Relaxed structures: Hf3Te

In Hf3Te, one Te atom in 8 was replaced by P, S or Se. All runs used one cell of 32 atoms, in which the atoms and the lattice relaxed.

Hf3Te (P1), relaxed in HSE06:
32
Lattice="-5.6199 5.6216 2.7954 5.6192 5.6214 2.7944 0.001 -0.0013 -11.177" pbc="T T T"
Hf -0.195 1.603 -9.898
Hf -1.152 4.682 -8.632
Hf 2.106 3.176 -8.45
Te -0.35 2.379 -7.114
Te 3.242 5.269 -6.857
Te -3.24 5.971 -6.857
Hf -2.442 3.516 -5.52
Hf 2.442 7.725 -5.52
Hf 0.938 4.467 -5.337
Hf -0.937 6.773 -5.338
Hf -0.196 1.604 -4.309
Hf 0.197 9.639 -4.309
Hf 4.017 5.425 -4.072
Hf -4.016 5.818 -4.074
Hf -1.153 4.683 -3.043
Hf 1.153 6.559 -3.043
Hf 2.105 3.177 -2.862
Hf -2.104 8.063 -2.862
Te -0.351 2.379 -1.525
Te 0.35 8.863 -1.525
Te 3.241 5.27 -1.268
Te -3.241 5.971 -1.269
Hf -2.443 3.516 0.069
Hf 2.442 7.725 0.069
Hf 0.938 4.467 0.251
Hf -0.938 6.774 0.25
Hf 0.196 9.639 1.279
Hf 4.016 5.426 1.516
Hf -4.017 5.819 1.515
Hf 1.153 6.56 2.545
Hf -2.104 8.064 2.727
Te 0.349 8.864 4.064

P substituting for Te in Hf3Te (P1), 1 in 8, relaxed in r2SCAN:
32
Lattice="-5.5824 5.6085 2.7784 5.5662 5.5957 2.7715 0.0068 -0.0037 -11.0923" pbc="T T T"
Hf -0.065 1.553 -9.825
Hf -1.251 4.733 -8.46
Hf 2.138 3.12 -8.404
Te -0.339 2.38 -7.083
Te 3.27 5.222 -6.807
P -3.214 6.048 -6.795
Hf -2.416 3.624 -5.554
Hf 2.418 7.668 -5.496
Hf -1.025 6.675 -5.367
Hf 0.924 4.446 -5.321
Hf -0.27 1.608 -4.291
Hf -3.943 5.844 -4.222
Hf 0.399 9.714 -4.231
Hf 4.01 5.393 -4.031
Hf -1.16 4.675 -3.022
Hf 1.147 6.53 -3.025
Hf 2.073 3.147 -2.867
Hf -2.08 8.014 -2.845
Te -0.352 2.373 -1.503
Te 0.339 8.822 -1.504
Te 3.183 5.212 -1.256
Te -3.284 5.939 -1.278
Hf -2.44 3.499 0.087
Hf 2.408 7.692 0.08
Hf 0.896 4.449 0.273
Hf -0.969 6.725 0.26
Hf 0.175 9.563 1.291
Hf 3.965 5.406 1.496
Hf -3.97 5.802 1.631
Hf 1.132 6.538 2.553
Hf -2.137 7.969 2.756
Te 0.287 8.828 4.082

P substituting for Te in Hf3Te (P1), 1 in 8, relaxed in PBEsol:
32
Lattice="-5.5286 5.5592 2.7592 5.5111 5.5444 2.7538 0.0054 -0.0062 -11.0136" pbc="T T T"
Hf -0.066 1.54 -9.756
Hf -1.248 4.693 -8.391
Hf 2.131 3.086 -8.35
Te -0.326 2.363 -7.032
Te 3.233 5.183 -6.757
P -3.187 5.977 -6.75
Hf -2.396 3.583 -5.512
Hf 2.39 7.607 -5.448
Hf 0.916 4.4 -5.283
Hf -1.02 6.609 -5.332
Hf -0.257 1.6 -4.26
Hf -3.903 5.787 -4.182
Hf 0.385 9.621 -4.203
Hf 3.962 5.351 -3.999
Hf -1.151 4.63 -3
Hf 1.139 6.472 -2.999
Hf 2.073 3.116 -2.853
Hf -2.078 7.939 -2.832
Te -0.33 2.356 -1.49
Te 0.316 8.742 -1.491
Te -3.247 5.868 -1.268
Te 3.152 5.179 -1.246
Hf -2.415 3.452 0.097
Hf 2.385 7.639 0.086
Hf 0.888 4.408 0.274
Hf -0.957 6.665 0.255
Hf 0.169 9.468 1.285
Hf 3.924 5.364 1.49
Hf -3.931 5.741 1.614
Hf 1.126 6.479 2.539
Hf -2.136 7.897 2.727
Te 0.266 8.741 4.058

P substituting for Te in Hf3Te (P1), 1 in 8, relaxed in HSE06:
32
Lattice="-5.5945 5.6239 2.7766 5.5744 5.6087 2.7667 0.0098 -0.0027 -11.0813" pbc="T T T"
Hf -0.066 1.556 -9.814
Hf -1.247 4.739 -8.463
Hf 2.138 3.128 -8.389
Te -0.34 2.388 -7.076
Te 3.273 5.23 -6.798
P -3.223 6.071 -6.786
Hf -2.423 3.636 -5.554
Hf 2.427 7.681 -5.501
Hf -1.032 6.692 -5.356
Hf 0.927 4.459 -5.313
Hf -0.271 1.607 -4.287
Hf -3.962 5.854 -4.218
Hf 0.387 9.737 -4.226
Hf 4.026 5.409 -4.029
Hf -1.165 4.682 -3.017
Hf 1.148 6.55 -3.022
Hf 2.069 3.155 -2.854
Hf -2.081 8.042 -2.832
Te -0.36 2.378 -1.503
Te 0.342 8.843 -1.504
Te 3.194 5.217 -1.255
Te -3.291 5.967 -1.275
Hf -2.448 3.518 0.074
Hf 2.413 7.701 0.068
Hf 0.904 4.459 0.271
Hf -0.973 6.742 0.259
Hf 0.176 9.597 1.286
Hf 3.978 5.417 1.494
Hf -3.981 5.821 1.63
Hf 1.133 6.559 2.547
Hf -2.134 7.992 2.76
Te 0.295 8.852 4.074

S substituting for Te in Hf3Te (P1), 1 in 8, relaxed in r2SCAN:
32
Lattice="-5.567 5.6238 2.7636 5.5599 5.6132 2.7703 -0.0068 -0.0004 -11.0673" pbc="T T T"
Hf -0.038 1.561 -9.804
Hf -1.242 4.725 -8.45
Hf 2.124 3.167 -8.377
Te -0.33 2.387 -7.063
Te 3.273 5.259 -6.798
S -3.193 6.106 -6.78
Hf -2.425 3.597 -5.533
Hf 2.415 7.703 -5.486
Hf -1.027 6.692 -5.367
Hf 0.922 4.475 -5.323
Hf -0.274 1.61 -4.281
Hf -3.945 5.838 -4.228
Hf 0.413 9.747 -4.199
Hf 4.001 5.431 -4.031
Hf -1.171 4.69 -3.025
Hf 1.132 6.559 -3.021
Hf 2.078 3.16 -2.867
Hf -2.097 8.039 -2.863
Te -0.344 2.388 -1.501
Te 0.298 8.834 -1.478
Te 3.178 5.226 -1.261
Te -3.283 5.957 -1.285
Hf -2.442 3.503 0.08
Hf 2.4 7.714 0.076
Hf 0.896 4.469 0.272
Hf -0.98 6.728 0.269
Hf 0.182 9.588 1.307
Hf 3.968 5.442 1.481
Hf -3.965 5.785 1.615
Hf 1.119 6.558 2.556
Hf -2.14 8.001 2.741
Te 0.274 8.846 4.09

S substituting for Te in Hf3Te (P1), 1 in 8, relaxed in PBEsol:
32
Lattice="-5.5131 5.5718 2.7469 5.5066 5.5615 2.7541 -0.0073 -0.0074 -10.9873" pbc="T T T"
Hf -0.034 1.54 -9.733
Hf -1.248 4.686 -8.372
Hf 2.116 3.13 -8.32
Te -0.322 2.364 -7.013
Te 3.243 5.213 -6.743
S -3.166 6.011 -6.731
Hf -2.4 3.561 -5.491
Hf 2.387 7.633 -5.439
Hf 0.915 4.425 -5.282
Hf -1.025 6.621 -5.33
Hf -0.26 1.599 -4.25
Hf -3.904 5.782 -4.185
Hf 0.412 9.651 -4.172
Hf 3.956 5.38 -3.993
Hf -1.156 4.643 -3
Hf 1.126 6.496 -2.994
Hf 2.078 3.127 -2.851
Hf -2.088 7.955 -2.845
Te -0.32 2.369 -1.487
Te 0.284 8.752 -1.468
Te -3.244 5.88 -1.271
Te 3.144 5.194 -1.246
Hf -2.416 3.45 0.091
Hf 2.379 7.663 0.086
Hf 0.886 4.427 0.276
Hf -0.966 6.67 0.268
Hf 0.174 9.492 1.3
Hf 3.926 5.401 1.48
Hf -3.924 5.723 1.603
Hf 1.115 6.496 2.544
Hf -2.141 7.922 2.72
Te 0.251 8.76 4.065

S substituting for Te in Hf3Te (P1), 1 in 8, relaxed in HSE06:
32
Lattice="-5.5814 5.6348 2.7612 5.571 5.6224 2.7648 -0.0037 0.0034 -11.0591" pbc="T T T"
Hf -0.036 1.566 -9.8
Hf -1.238 4.732 -8.456
Hf 2.124 3.178 -8.365
Te -0.33 2.393 -7.061
Te 3.28 5.269 -6.792
S -3.207 6.145 -6.767
Hf -2.434 3.601 -5.533
Hf 2.428 7.718 -5.493
Hf -1.033 6.708 -5.359
Hf 0.927 4.487 -5.318
Hf -0.274 1.606 -4.283
Hf -3.96 5.845 -4.226
Hf 0.406 9.767 -4.196
Hf 4.018 5.445 -4.029
Hf -1.175 4.698 -3.022
Hf 1.134 6.574 -3.02
Hf 2.075 3.167 -2.855
Hf -2.096 8.061 -2.852
Te -0.356 2.389 -1.507
Te 0.299 8.85 -1.48
Te 3.189 5.228 -1.259
Te -3.291 5.979 -1.281
Hf -2.451 3.516 0.066
Hf 2.406 7.721 0.062
Hf 0.9 4.477 0.264
Hf -0.984 6.742 0.267
Hf 0.181 9.615 1.303
Hf 3.983 5.448 1.478
Hf -3.979 5.799 1.613
Hf 1.12 6.571 2.546
Hf -2.135 8.018 2.746
Te 0.284 8.862 4.08

Se substituting for Te in Hf3Te (P1), 1 in 8, relaxed in r2SCAN:
32
Lattice="-5.5831 5.6177 2.777 5.5799 5.6107 2.7843 -0.0073 -0.006 -11.1111" pbc="T T T"
Hf -0.109 1.571 -9.84
Hf -1.211 4.701 -8.52
Hf 2.109 3.165 -8.407
Te -0.342 2.38 -7.083
Te 3.253 5.252 -6.818
Se -3.204 6.038 -6.804
Hf -2.438 3.57 -5.531
Hf 2.421 7.697 -5.494
Hf 0.92 4.463 -5.329
Hf -0.986 6.718 -5.346
Hf -0.245 1.606 -4.295
Hf -3.972 5.824 -4.152
Hf 0.325 9.685 -4.245
Hf 4.004 5.418 -4.046
Hf -1.167 4.685 -3.031
Hf 1.14 6.545 -3.027
Hf 2.088 3.163 -2.867
Hf -2.094 8.036 -2.863
Te -0.346 2.383 -1.512
Te 0.32 8.83 -1.494
Te 3.198 5.24 -1.26
Te -3.264 5.956 -1.27
Hf -2.44 3.499 0.081
Hf 2.416 7.714 0.08
Hf 0.908 4.461 0.265
Hf -0.96 6.737 0.267
Hf 0.188 9.599 1.294
Hf 3.986 5.427 1.501
Hf -3.981 5.789 1.587
Hf 1.134 6.545 2.554
Hf -2.123 8.021 2.731
Te 0.305 8.84 4.077

Se substituting for Te in Hf3Te (P1), 1 in 8, relaxed in PBEsol:
32
Lattice="-5.5275 5.57 2.7627 5.5215 5.5621 2.7664 -0.0037 -0.0112 -11.0361" pbc="T T T"
Hf -0.102 1.559 -9.772
Hf -1.203 4.658 -8.453
Hf 2.108 3.132 -8.355
Te -0.324 2.359 -7.031
Te 3.221 5.216 -6.769
Se -3.175 5.959 -6.76
Hf -2.411 3.53 -5.489
Hf 2.395 7.637 -5.449
Hf 0.913 4.419 -5.291
Hf -0.979 6.657 -5.311
Hf -0.235 1.602 -4.263
Hf 0.313 9.59 -4.22
Hf -3.926 5.767 -4.116
Hf 3.957 5.374 -4.012
Hf -1.155 4.64 -3.005
Hf 1.132 6.489 -3.002
Hf 2.088 3.133 -2.853
Hf -2.091 7.963 -2.845
Te -0.319 2.363 -1.495
Te 0.302 8.754 -1.483
Te -3.23 5.886 -1.259
Te 3.165 5.209 -1.249
Hf -2.412 3.454 0.09
Hf 2.392 7.662 0.087
Hf 0.899 4.421 0.268
Hf -0.949 6.682 0.264
Hf 0.179 9.506 1.286
Hf 3.942 5.388 1.498
Hf -3.937 5.729 1.578
Hf 1.127 6.489 2.542
Hf -2.125 7.949 2.71
Te 0.284 8.76 4.051

Se substituting for Te in Hf3Te (P1), 1 in 8, relaxed in HSE06:
32
Lattice="-5.5949 5.6313 2.7748 5.5885 5.6217 2.7812 -0.0064 -0.0056 -11.1012" pbc="T T T"
Hf -0.106 1.573 -9.831
Hf -1.21 4.707 -8.518
Hf 2.109 3.171 -8.39
Te -0.349 2.385 -7.077
Te 3.258 5.261 -6.811
Se -3.215 6.059 -6.795
Hf -2.446 3.582 -5.533
Hf 2.428 7.709 -5.498
Hf 0.924 4.473 -5.322
Hf -0.993 6.732 -5.339
Hf -0.245 1.606 -4.29
Hf 0.315 9.707 -4.24
Hf -3.987 5.837 -4.148
Hf 4.016 5.43 -4.044
Hf -1.172 4.691 -3.027
Hf 1.139 6.563 -3.024
Hf 2.085 3.168 -2.853
Hf -2.095 8.059 -2.85
Te -0.355 2.384 -1.512
Te 0.324 8.852 -1.494
Te 3.208 5.244 -1.259
Te -3.273 5.979 -1.266
Hf -2.448 3.515 0.07
Hf 2.421 7.721 0.07
Hf 0.914 4.47 0.263
Hf -0.965 6.753 0.266
Hf 0.188 9.627 1.292
Hf 3.998 5.436 1.497
Hf -3.994 5.804 1.585
Hf 1.134 6.562 2.549
Hf -2.121 8.04 2.737
Te 0.312 8.861 4.07
